Relaxed structures: Ta9Sn2Pb

Biaxial strain was applied to Ta9Sn2Pb in the (100) plane. Positive strain is tensile. Indices refer to the conventional cell of the ordered crystal (C2/m). On the tetragonal axes of the simpler crystal in which Pb and Sn aren't told apart, (100) is of the type {112}. The atoms and the rest of the lattice relaxed, so that the only stress is the imposed one.

Ta9Sn2Pb (C2/m), relaxed in SCAN+rVV10 (VASP):
{"group": "C2/m", "cell": {"a": 9.796, "b": 6.144, "c": 7.401, "beta": 100.93}, "sites": [["Pb", "2b", 0, 0.5, 0], ["Sn", "4i", 0.1631, 0, 0.6704], ["Ta", "2a", 0, 0, 0], ["Ta", "4e", 0.25, 0.25, 0], ["Ta", "4i", 0.163, 0.5, 0.6654], ["Ta", "8j", 0.089, 0.248, 0.3368]]}

Ta9Sn2Pb (C2/m), relaxed in HSE03+SOC (our DFT code):
{"group": "C2/m", "cell": {"a": 9.821, "b": 6.301, "c": 7.337, "beta": 99.0}, "sites": [["Pb", "2b", 0, 0.5, 0], ["Sn", "4i", 0.1663, 0, 0.6694], ["Ta", "2a", 0, 0, 0], ["Ta", "4e", 0.25, 0.25, 0], ["Ta", "4i", 0.1654, 0.5, 0.6652], ["Ta", "8j", 0.0858, 0.2479, 0.3363]]}

Ta9Sn2Pb (C2/m), relaxed in vdW-DF-C09 (SIESTA):
{"group": "C2/m", "cell": {"a": 9.8, "b": 6.263, "c": 7.365, "beta": 99.98}, "sites": [["Pb", "2b", 0, 0.5, 0], ["Sn", "4i", 0.1647, 0, 0.6703], ["Ta", "2a", 0, 0, 0], ["Ta", "4e", 0.25, 0.25, 0], ["Ta", "4i", 0.1639, 0.5, 0.6653], ["Ta", "8j", 0.0878, 0.2474, 0.3371]]}

Ta9Sn2Pb (C2/m), -1.2% biaxial strain in the (100) plane, relaxed in PBEsol (our DFT code):
{"group": "C2/m", "cell": {"a": 9.88, "b": 6.127, "c": 7.314, "beta": 98.56}, "sites": [["Pb", "2b", 0, 0.5, 0], ["Sn", "4i", 0.1618, 0, 0.6714], ["Ta", "2a", 0, 0, 0], ["Ta", "4e", 0.25, 0.25, 0], ["Ta", "4i", 0.1609, 0.5, 0.6652], ["Ta", "8j", 0.0914, 0.247, 0.3377]]}

Ta9Sn2Pb (C2/m), -1.2% biaxial strain in the (100) plane, relaxed in r2SCAN (our DFT code):
{"group": "C2/m", "cell": {"a": 9.954, "b": 6.204, "c": 7.269, "beta": 97.02}, "sites": [["Pb", "2b", 0, 0.5, 0], ["Sn", "4i", 0.1631, 0, 0.6706], ["Ta", "2a", 0, 0, 0], ["Ta", "4e", 0.25, 0.25, 0], ["Ta", "4i", 0.1623, 0.5, 0.6646], ["Ta", "8j", 0.0898, 0.2473, 0.337]]}

Ta9Sn2Pb (C2/m), -1.2% biaxial strain in the (100) plane, relaxed in HSE03+SOC (our DFT code):
{"group": "C2/m", "cell": {"a": 9.934, "b": 6.225, "c": 7.25, "beta": 97.05}, "sites": [["Pb", "2b", 0, 0.5, 0], ["Sn", "4i", 0.1637, 0, 0.6703], ["Ta", "2a", 0, 0, 0], ["Ta", "4e", 0.25, 0.25, 0], ["Ta", "4i", 0.1629, 0.5, 0.6646], ["Ta", "8j", 0.0891, 0.2475, 0.3366]]}

Ta9Sn2Pb (C2/m), -2.4% biaxial strain in the (100) plane, relaxed in PBEsol (our DFT code) (doubtful: the result may have an error that comes from the set-up or the analysis):
{"group": "C2/m", "cell": {"a": 10.007, "b": 6.052, "c": 7.232, "beta": 95.69}, "sites": [["Pb", "2b", 0, 0.5, 0], ["Sn", "4i", 0.1617, 0, 0.6716], ["Ta", "2a", 0, 0, 0], ["Ta", "4e", 0.25, 0.25, 0], ["Ta", "4i", 0.1613, 0.5, 0.6654], ["Ta", "8j", 0.0915, 0.2473, 0.3383]]}

Ta9Sn2Pb (C2/m), -2.4% biaxial strain in the (100) plane, relaxed in r2SCAN (our DFT code) (doubtful: the result may have an error that comes from the set-up or the analysis):
{"group": "C2/m", "cell": {"a": 10.094, "b": 6.129, "c": 7.189, "beta": 94.61}, "sites": [["Pb", "2b", 0, 0.5, 0], ["Sn", "4i", 0.1627, 0, 0.6708], ["Ta", "2a", 0, 0, 0], ["Ta", "4e", 0.25, 0.25, 0], ["Ta", "4i", 0.1624, 0.5, 0.6647], ["Ta", "8j", 0.0903, 0.2474, 0.3375]]}

Ta9Sn2Pb (C2/m), -2.4% biaxial strain in the (100) plane, relaxed in HSE03+SOC (our DFT code) (doubtful: the result may have an error that comes from the set-up or the analysis):
{"group": "C2/m", "cell": {"a": 10.077, "b": 6.149, "c": 7.169, "beta": 94.68}, "sites": [["Pb", "2b", 0, 0.5, 0], ["Sn", "4i", 0.1628, 0, 0.6707], ["Ta", "2a", 0, 0, 0], ["Ta", "4e", 0.25, 0.25, 0], ["Ta", "4i", 0.1625, 0.5, 0.6648], ["Ta", "8j", 0.0903, 0.2476, 0.3374]]}

Ta9Sn2Pb (C2/m), -3.6% biaxial strain in the (100) plane, relaxed in PBEsol (our DFT code) (doubtful):
{"group": "C2/m", "cell": {"a": 10.211, "b": 5.978, "c": 7.155, "beta": 91.71}, "sites": [["Pb", "2b", 0, 0.5, 0], ["Sn", "4i", 0.1651, 0, 0.6703], ["Ta", "2a", 0, 0, 0], ["Ta", "4e", 0.25, 0.25, 0], ["Ta", "4i", 0.1655, 0.5, 0.6654], ["Ta", "8j", 0.0867, 0.2478, 0.3372]]}

Ta9Sn2Pb (C2/m), -3.6% biaxial strain in the (100) plane, relaxed in r2SCAN (our DFT code) (doubtful: the result may have an error that comes from the set-up or the analysis):
{"group": "C2/m", "cell": {"a": 10.345, "b": 6.054, "c": 7.119, "beta": 90.46}, "sites": [["Pb", "2b", 0, 0.5, 0], ["Sn", "4i", 0.1664, 0, 0.6694], ["Ta", "2a", 0, 0, 0], ["Ta", "4e", 0.25, 0.25, 0], ["Ta", "4i", 0.1673, 0.5, 0.6646], ["Ta", "8j", 0.0846, 0.248, 0.3361]]}

Ta9Sn2Pb (C2/m), -3.6% biaxial strain in the (100) plane, relaxed in SCAN+rVV10 (VASP) (doubtful: the result may have an error that comes from the set-up or the analysis):
{"group": "C2/m", "cell": {"a": 10.312, "b": 5.923, "c": 7.182, "beta": 91.27}, "sites": [["Pb", "2b", 0, 0.5, 0], ["Sn", "4i", 0.1665, 0, 0.3306], ["Ta", "2a", 0, 0, 0], ["Ta", "4e", 0.25, 0.25, 0], ["Ta", "4i", 0.1685, 0.5, 0.3375], ["Ta", "8j", 0.0836, 0.2484, 0.6649]]}

Ta9Sn2Pb (C2/m), -3.6% biaxial strain in the (100) plane, relaxed in HSE06 (our DFT code) (doubtful: the result may have an error that comes from the set-up or the analysis):
{"group": "C2/m", "cell": {"a": 10.298, "b": 6.064, "c": 7.08, "beta": 91.47}, "sites": [["Pb", "2b", 0, 0.5, 0], ["Sn", "4i", 0.1644, 0, 0.6704], ["Ta", "2a", 0, 0, 0], ["Ta", "4e", 0.25, 0.25, 0], ["Ta", "4i", 0.1655, 0.5, 0.6654], ["Ta", "8j", 0.0877, 0.2483, 0.3374]]}

Ta9Sn2Pb (C2/m), -3.6% biaxial strain in the (100) plane, relaxed in HSE03+SOC (our DFT code) (doubtful: the result may have an error that comes from the set-up or the analysis):
{"group": "C2/m", "cell": {"a": 10.297, "b": 6.073, "c": 7.091, "beta": 91.28}, "sites": [["Pb", "2b", 0, 0.5, 0], ["Sn", "4i", 0.165, 0, 0.6701], ["Ta", "2a", 0, 0, 0], ["Ta", "4e", 0.25, 0.25, 0], ["Ta", "4i", 0.1658, 0.5, 0.6654], ["Ta", "8j", 0.0869, 0.2481, 0.3371]]}

Ta9Sn2Pb (C2/m), -3.6% biaxial strain in the (100) plane, relaxed in vdW-DF-C09 (SIESTA) (doubtful: the result may have an error that comes from the set-up or the analysis):
{"group": "C2/m", "cell": {"a": 10.279, "b": 6.035, "c": 7.124, "beta": 90.91}, "sites": [["Pb", "2b", 0, 0.5, 0], ["Sn", "4i", 0.1663, 0, 0.6697], ["Ta", "2a", 0, 0, 0], ["Ta", "4e", 0.25, 0.25, 0], ["Ta", "4i", 0.167, 0.5, 0.6647], ["Ta", "8j", 0.0849, 0.2478, 0.3363]]}

Ta9Sn2Pb (C2/m), -3.6% biaxial strain in the (100) plane, other dimensions held, relaxed in PBEsol (our DFT code):
{"group": "C2/m", "cell": {"a": 9.764, "b": 5.978, "c": 7.138, "beta": 100.91}, "sites": [["Pb", "2b", 0, 0.5, 0], ["Sn", "4i", 0.1609, 0, 0.6709], ["Ta", "2a", 0, 0, 0], ["Ta", "4e", 0.25, 0.25, 0], ["Ta", "4i", 0.1608, 0.5, 0.666], ["Ta", "8j", 0.0914, 0.2477, 0.3371]]}

Ta9Sn2Pb (C2/m), -3.6% biaxial strain in the (100) plane, other dimensions held, relaxed in r2SCAN (our DFT code):
{"group": "C2/m", "cell": {"a": 9.83, "b": 6.054, "c": 7.092, "beta": 98.76}, "sites": [["Pb", "2b", 0, 0.5, 0], ["Sn", "4i", 0.1628, 0, 0.6702], ["Ta", "2a", 0, 0, 0], ["Ta", "4e", 0.25, 0.25, 0], ["Ta", "4i", 0.1624, 0.5, 0.6655], ["Ta", "8j", 0.0896, 0.2478, 0.3367]]}

Ta9Sn2Pb (C2/m), -3.6% biaxial strain in the (100) plane, other dimensions held, relaxed in HSE03+SOC (our DFT code):
{"group": "C2/m", "cell": {"a": 9.811, "b": 6.073, "c": 7.074, "beta": 98.63}, "sites": [["Pb", "2b", 0, 0.5, 0], ["Sn", "4i", 0.1636, 0, 0.6698], ["Ta", "2a", 0, 0, 0], ["Ta", "4e", 0.25, 0.25, 0], ["Ta", "4i", 0.1632, 0.5, 0.6655], ["Ta", "8j", 0.0886, 0.248, 0.3362]]}
